Relaxed structures: CdZnO2

Biaxial strain was applied to CdZnO2 in the (0001) plane. Positive strain is tensile. Indices refer to the conventional cell of the ordered crystal (P3m1). The atoms and the rest of the lattice relaxed, so that the only stress is the imposed one.

CdZnO2 (P3m1), -2.4% biaxial strain in the (0001) plane, relaxed in PBEsol (Quantum ESPRESSO):
{"group": "P3m1", "cell": {"a": 3.292, "c": 5.758}, "sites": [["Cd", "1c", "2/3", "1/3", 0.4816], ["O", "1a", 0, 0, 0.6581], ["O", "1c", "2/3", "1/3", 0.1038], ["Zn", "1a", 0, 0, 0.9925]]}

CdZnO2 (P3m1), -1.2% biaxial strain in the (0001) plane, relaxed in PBEsol (Quantum ESPRESSO):
{"group": "P3m1", "cell": {"a": 3.333, "c": 5.696}, "sites": [["Cd", "1c", "2/3", "1/3", 0.4846], ["O", "1a", 0, 0, 0.6556], ["O", "1c", "2/3", "1/3", 0.1011], ["Zn", "1a", 0, 0, 0.9947]]}

CdZnO2 (P3m1), +1.2% biaxial strain in the (0001) plane, relaxed in PBEsol (Quantum ESPRESSO):
{"group": "P3m1", "cell": {"a": 3.414, "c": 5.564}, "sites": [["Cd", "1c", "2/3", "1/3", 0.4915], ["O", "1a", 0, 0, 0.6498], ["O", "1c", "2/3", "1/3", 0.0958], ["Zn", "1a", 0, 0, 0.9989]]}

CdZnO2 (P3m1), +2.4% biaxial strain in the (0001) plane, relaxed in PBEsol (Quantum ESPRESSO):
{"group": "P3m1", "cell": {"a": 3.454, "c": 5.488}, "sites": [["Cd", "1c", "2/3", "1/3", 0.4956], ["O", "1a", 0, 0, 0.6464], ["O", "1c", "2/3", "1/3", 0.093], ["Zn", "1a", 0, 0, 0.001]]}

CdZnO2 (P3m1), +2.4% biaxial strain in the (0001) plane, other dimensions held, relaxed in PBEsol (Quantum ESPRESSO):
{"group": "P3m1", "cell": {"a": 3.454, "c": 5.63}, "sites": [["Cd", "1c", "2/3", "1/3", 0.4928], ["O", "1a", 0, 0, 0.649], ["O", "1c", "2/3", "1/3", 0.0969], ["Zn", "1a", 0, 0, 0.9973]]}
